La2MnFeO6 (P4/mmm)

La2MnFeO6 was built from La2TiAlO6 (P4/mmm; itself made from LaTiO3 by substitution) by replacing Al by Fe, then replacing Ti by Mn.

We optimised the atoms and lattice with plane-wave PBE in VASP, keeping the symmetry. For comparison we relaxed it with the machine-learned potential CHGNet 0.3.0.

Computing times, on virtual CPUs of a shared server
Method | k-points | One run
PBE (VASP) | 8×8×4 | 3.3 min on 4 CPUs
CHGNet 0.3.0 | n/a | under 1 s on 1 CPU
One run is the wall time to compute the 10-atom cell from scratch, at fixed geometry with those k-points, plus any analysis of its bands, orbitals and charges, which differs between methods.

A machine-learned potential finds that this structure, once disturbed, distorts and gains at least 85 meV per atom. PBE often misses the gap of magnetic compounds like this one. The formation energy's elemental references include antiferromagnetic fcc Mn. The density of states is a broadened average over interpolated bands, and can be 20% or more from the value at the Fermi level itself. The spins were started parallel, and another order may lie lower.

Property | Method and value
Formation energy (eV/atom) | PBE gives −2.505
Spin moment per atom (μB) | PBE gives 0.64
Volume per atom (Å³) | PBE gives 11.69, CHGNet 0.3.0 gives 12.28
Density of states at E_F (states/eV per atom) | PBE gives 0.31

It has no band gap in PBE, and the states at the Fermi level are mainly Fe d.

A sample of this composition has been made, with a cell that fits Pnma (Triyono et al., 2021).

At 0 K, CHGNet 0.3.0 finds it unstable, with imaginary vibration at the zone centre (down to 118i cm⁻¹).

The crystal is tetragonal (P4/mmm). Its primitive cell in extended XYZ format, in Å:
10
Lattice="3.8711 0 0 0 3.8711 0 0 0 7.8029" pbc="T T T"
O 1.936 1.936 5.877
O 0 1.936 0
O 1.936 0 0
O 1.936 1.936 1.926
O 0 1.936 3.901
O 1.936 0 3.901
Fe 1.936 1.936 3.901
Mn 1.936 1.936 0
La 0 0 5.823
La 0 0 1.98